Cubic RuFeNiAl from first principles

The starting structure is that of Co2FeSi (Fm-3m), with Co replaced by equal parts of Ru and Ni and Si replaced by Al in one ordered arrangement.

How was it computed?
PBE: plane-wave DFT (VASP), gave the structure
MACE-MPA-0: machine-learned potential, relaxed for itself
LDA: all-electron DFT (FLEUR), at the PBE geometry

Computing times, on virtual CPUs of a shared server
Method | k-points | One run
PBE (VASP) | 11×11×11 | not given
LDA (FLEUR) | 11×11×11 | 9.9 min on 1 CPU
MACE-MPA-0 | n/a | under 1 s on 1 CPU
One run is the wall time to compute the 4-atom cell from scratch, at fixed geometry with those k-points, plus any analysis of its bands, orbitals and charges, which differs between methods.

The density of states is a broadened average over interpolated bands, and can be 20% or more from the value at the Fermi level itself. The Fermi velocity is from interpolated bands, which at times puts it 10 to 20% too low. Bulk RuFeNiAl was computed with parallel spins. At its relaxed geometry under PBE, one antiparallel start ends about 20 meV per magnetic atom higher, and no other order was tried. The k-mesh alone can make changes of about 3% in the density of states, so its trend here is hardly resolved.

Where are the atoms?
The crystal is cubic (F-43m). Its primitive cell in extended XYZ format, in Å:
4
Lattice="0 3.6013 -2.0792 0 3.6013 2.0792 3.3953 2.4009 0" pbc="T T T"
Al 1.698 4.802 0
Fe 0 0 0
Ni 0.849 2.401 0
Ru 2.546 7.203 0

What is known of its stability?
At 0 K, MACE-MPA-0 finds no imaginary vibration in a supercell of 32 atoms.

What does the calculation predict?
Property | PBE | MACE-MPA-0 | LDA
Formation energy (eV/atom) | −0.308 | −0.305 | n/a
Spin moment per atom (μB) | 1.02 | n/a | 0.98
Volume per atom (Å³) | 12.71 | 12.82 | n/a
Bulk modulus (GPa) | n/a | 197 | n/a
Density of states at E_F (states/eV per atom) | 0.81 | n/a | 0.95
Mean Fermi velocity (10⁵ m/s) | 2.4 | n/a | 2.2

It has no band gap in PBE, and the states at the Fermi level are mainly Fe d and Ni d.